Relaxed structures: LaRuPbSi

In LaRuPbSi, a fraction x of the La atoms was replaced by Y. Every composition used one cell of 16 atoms with 4 of these sites, and the atoms and the lattice relaxed.

LaRuPbSi (P21/m), relaxed in r2SCAN+rVV10:
{"group": "P2_1/m", "cell": {"a": 4.545, "b": 4.394, "c": 9.061, "beta": 101.39}, "sites": [["La", "2e", 0.1511, 0.75, 0.2334], ["Pb", "2e", 0.3786, 0.75, 0.8917], ["Ru", "2e", 0.3715, 0.75, 0.5905], ["Si", "2e", 0.1737, 0.25, 0.5011]]}

LaRuPbSi (P21/m), relaxed in HSEsol:
{"group": "P2_1/m", "cell": {"a": 4.501, "b": 4.374, "c": 8.972, "beta": 101.77}, "sites": [["La", "2e", 0.1478, 0.75, 0.2338], ["Pb", "2e", 0.3881, 0.75, 0.8913], ["Ru", "2e", 0.372, 0.75, 0.5901], ["Si", "2e", 0.1757, 0.25, 0.5017]]}

La3YRu4Pb4Si4 (Cm), relaxed in PBEsol:
{"group": "Cm", "cell": {"a": 9.015, "b": 8.675, "c": 9.267, "beta": 108.04}, "sites": [["La", "2a", 0.1638, 0, 0.2332], ["La", "4b", 0.0879, 0.2516, 0.7649], ["Pb", "2a", 0.3904, 0, 0.8985], ["Pb", "2a", 0.3937, 0.5, 0.89], ["Pb", "4b", 0.3566, 0.2549, 0.1087], ["Ru", "2a", 0.2355, 0.5, 0.5888], ["Ru", "2a", 0.2365, 0, 0.5931], ["Ru", "4b", 0.0158, 0.2512, 0.4066], ["Si", "2a", 0.4602, 0, 0.4979], ["Si", "2a", 0.4603, 0.5, 0.4957], ["Si", "4b", 0.2902, 0.2499, 0.4992], ["Y", "2a", 0.1585, 0.5, 0.2443]]}

La3YRu4Pb4Si4 (Cm), relaxed in HSE06:
{"group": "Cm", "cell": {"a": 9.023, "b": 8.762, "c": 9.258, "beta": 107.48}, "sites": [["La", "2a", 0.1674, 0, 0.2334], ["La", "4b", 0.0839, 0.2509, 0.7648], ["Pb", "2a", 0.3803, 0, 0.8962], ["Pb", "2a", 0.3824, 0.5, 0.8895], ["Pb", "4b", 0.3676, 0.2534, 0.1095], ["Ru", "2a", 0.2352, 0.5, 0.5872], ["Ru", "2a", 0.236, 0, 0.5908], ["Ru", "4b", 0.0159, 0.2512, 0.408], ["Si", "2a", 0.4619, 0, 0.4974], ["Si", "2a", 0.462, 0.5, 0.4956], ["Si", "4b", 0.2885, 0.2499, 0.4996], ["Y", "2a", 0.1629, 0.5, 0.246]]}

La3YRu4Pb4Si4 (Cm), relaxed in HSEsol:
{"group": "Cm", "cell": {"a": 8.962, "b": 8.689, "c": 9.17, "beta": 107.42}, "sites": [["La", "2a", 0.1673, 0, 0.2323], ["La", "4b", 0.084, 0.2509, 0.766], ["Pb", "2a", 0.3805, 0, 0.8964], ["Pb", "2a", 0.3825, 0.5, 0.8897], ["Pb", "4b", 0.3674, 0.2535, 0.1093], ["Ru", "2a", 0.2349, 0.5, 0.5877], ["Ru", "2a", 0.2356, 0, 0.5915], ["Ru", "4b", 0.0163, 0.2512, 0.4076], ["Si", "2a", 0.4615, 0, 0.4975], ["Si", "2a", 0.4616, 0.5, 0.4955], ["Si", "4b", 0.2889, 0.2499, 0.4997], ["Y", "2a", 0.1628, 0.5, 0.2442]]}

LaYRu2Pb2Si2 (P-1), relaxed in PBEsol:
{"group": "P-1", "cell": {"a": 6.217, "b": 6.219, "c": 9.28, "alpha": 76.24, "beta": 76.59, "gamma": 87.46}, "sites": [["La", "2i", 0.1643, 0.4098, 0.7666], ["Pb", "2i", 0.0908, 0.8545, 0.8893], ["Pb", "2i", 0.3919, 0.6545, 0.1006], ["Ru", "2i", 0.2381, 0.4867, 0.4039], ["Ru", "2i", 0.2657, 0.0128, 0.591], ["Si", "2i", 0.0403, 0.7899, 0.4981], ["Si", "2i", 0.4598, 0.7095, 0.4995], ["Y", "2i", 0.3459, 0.0939, 0.2449]]}

LaYRu2Pb2Si2 (P-1), relaxed in r2SCAN+rVV10:
{"group": "P-1", "cell": {"a": 6.24, "b": 6.244, "c": 9.305, "alpha": 76.4, "beta": 76.72, "gamma": 87.54}, "sites": [["La", "2i", 0.1646, 0.4112, 0.7681], ["Pb", "2i", 0.0958, 0.8579, 0.8892], ["Pb", "2i", 0.3901, 0.6512, 0.1009], ["Ru", "2i", 0.2381, 0.4866, 0.4042], ["Ru", "2i", 0.2658, 0.0129, 0.5909], ["Si", "2i", 0.0399, 0.7897, 0.4982], ["Si", "2i", 0.46, 0.7101, 0.4995], ["Y", "2i", 0.3439, 0.0928, 0.2438]]}

LaYRu2Pb2Si2 (P-1), relaxed in HSE06:
{"group": "P-1", "cell": {"a": 6.247, "b": 6.253, "c": 9.261, "alpha": 76.86, "beta": 77.16, "gamma": 88.16}, "sites": [["La", "2i", 0.1665, 0.414, 0.7664], ["Pb", "2i", 0.1051, 0.8645, 0.8887], ["Pb", "2i", 0.3835, 0.6423, 0.1032], ["Ru", "2i", 0.2372, 0.4857, 0.4062], ["Ru", "2i", 0.2661, 0.0133, 0.5897], ["Si", "2i", 0.039, 0.7887, 0.4975], ["Si", "2i", 0.4611, 0.711, 0.5003], ["Y", "2i", 0.3406, 0.0904, 0.2461]]}

LaYRu2Pb2Si2 (P-1), relaxed in HSEsol:
{"group": "P-1", "cell": {"a": 6.2, "b": 6.205, "c": 9.172, "alpha": 76.88, "beta": 77.17, "gamma": 88.02}, "sites": [["La", "2i", 0.1664, 0.4136, 0.7675], ["Pb", "2i", 0.1039, 0.8637, 0.8888], ["Pb", "2i", 0.3842, 0.6431, 0.1028], ["Ru", "2i", 0.2369, 0.4854, 0.4055], ["Ru", "2i", 0.2664, 0.0136, 0.5902], ["Si", "2i", 0.0394, 0.7891, 0.4974], ["Si", "2i", 0.4607, 0.7106, 0.5003], ["Y", "2i", 0.3411, 0.0904, 0.2443]]}

LaY3Ru4Pb4Si4 (Cm), relaxed in PBEsol:
{"group": "Cm", "cell": {"a": 8.949, "b": 8.529, "c": 9.297, "beta": 109.95}, "sites": [["La", "2a", 0.1602, 0, 0.2342], ["Pb", "2a", 0.4048, 0, 0.9001], ["Pb", "2a", 0.407, 0.5, 0.8894], ["Pb", "4b", 0.3434, 0.257, 0.1021], ["Ru", "2a", 0.2369, 0.5, 0.5932], ["Ru", "2a", 0.2391, 0, 0.5989], ["Ru", "4b", 0.0113, 0.2509, 0.4061], ["Si", "2a", 0.4597, 0, 0.5033], ["Si", "2a", 0.46, 0.5, 0.5006], ["Si", "4b", 0.2907, 0.2499, 0.5023], ["Y", "2a", 0.1532, 0.5, 0.2457], ["Y", "4b", 0.0942, 0.2508, 0.7568]]}

LaY3Ru4Pb4Si4 (Cm), relaxed in HSE06:
{"group": "Cm", "cell": {"a": 8.95, "b": 8.607, "c": 9.289, "beta": 109.52}, "sites": [["La", "2a", 0.1621, 0, 0.2341], ["Pb", "2a", 0.3987, 0, 0.8984], ["Pb", "2a", 0.4, 0.5, 0.8886], ["Pb", "4b", 0.3501, 0.256, 0.1034], ["Ru", "2a", 0.2368, 0.5, 0.5922], ["Ru", "2a", 0.2387, 0, 0.5973], ["Ru", "4b", 0.0114, 0.2509, 0.4077], ["Si", "2a", 0.4609, 0, 0.5025], ["Si", "2a", 0.4611, 0.5, 0.4999], ["Si", "4b", 0.2894, 0.2499, 0.503], ["Y", "2a", 0.1549, 0.5, 0.2465], ["Y", "4b", 0.0925, 0.2502, 0.7561]]}

LaY3Ru4Pb4Si4 (Cm), relaxed in HSEsol:
{"group": "Cm", "cell": {"a": 8.893, "b": 8.535, "c": 9.191, "beta": 109.34}, "sites": [["La", "2a", 0.1623, 0, 0.2329], ["Pb", "2a", 0.3985, 0, 0.8984], ["Pb", "2a", 0.4002, 0.5, 0.8886], ["Pb", "4b", 0.3503, 0.2561, 0.1034], ["Ru", "2a", 0.2361, 0.5, 0.5925], ["Ru", "2a", 0.2379, 0, 0.5977], ["Ru", "4b", 0.012, 0.2509, 0.4072], ["Si", "2a", 0.4604, 0, 0.5024], ["Si", "2a", 0.4606, 0.5, 0.4998], ["Si", "4b", 0.2898, 0.2499, 0.5031], ["Y", "2a", 0.1552, 0.5, 0.2446], ["Y", "4b", 0.0923, 0.2504, 0.7579]]}

YRuPbSi (P21/m), relaxed in r2SCAN:
{"group": "P2_1/m", "cell": {"a": 4.488, "b": 4.255, "c": 8.825, "beta": 96.93}, "sites": [["Pb", "2e", 0.3275, 0.75, 0.8983], ["Ru", "2e", 0.3632, 0.75, 0.596], ["Si", "2e", 0.1695, 0.25, 0.4992], ["Y", "2e", 0.187, 0.75, 0.2443]]}

YRuPbSi (P21/m), relaxed in PBEsol:
{"group": "P2_1/m", "cell": {"a": 4.456, "b": 4.228, "c": 8.771, "beta": 96.94}, "sites": [["Pb", "2e", 0.3237, 0.75, 0.8988], ["Ru", "2e", 0.3642, 0.75, 0.5967], ["Si", "2e", 0.1689, 0.25, 0.4994], ["Y", "2e", 0.1872, 0.75, 0.2447]]}

YRuPbSi (P21/m), relaxed in r2SCAN+rVV10:
{"group": "P2_1/m", "cell": {"a": 4.475, "b": 4.238, "c": 8.795, "beta": 97.15}, "sites": [["Pb", "2e", 0.3276, 0.75, 0.8985], ["Ru", "2e", 0.3645, 0.75, 0.5965], ["Si", "2e", 0.169, 0.25, 0.4992], ["Y", "2e", 0.1849, 0.75, 0.2432]]}

YRuPbSi (P21/m), relaxed in HSE06:
{"group": "P2_1/m", "cell": {"a": 4.46, "b": 4.261, "c": 8.786, "beta": 97.19}, "sites": [["Pb", "2e", 0.3305, 0.75, 0.8977], ["Ru", "2e", 0.3629, 0.75, 0.5953], ["Si", "2e", 0.1716, 0.25, 0.5002], ["Y", "2e", 0.1881, 0.75, 0.2454]]}

YRuPbSi (P21/m), relaxed in HSEsol:
{"group": "P2_1/m", "cell": {"a": 4.432, "b": 4.226, "c": 8.714, "beta": 97.62}, "sites": [["Pb", "2e", 0.3329, 0.75, 0.8974], ["Ru", "2e", 0.365, 0.75, 0.5956], ["Si", "2e", 0.1709, 0.25, 0.5002], ["Y", "2e", 0.1836, 0.75, 0.2433]]}
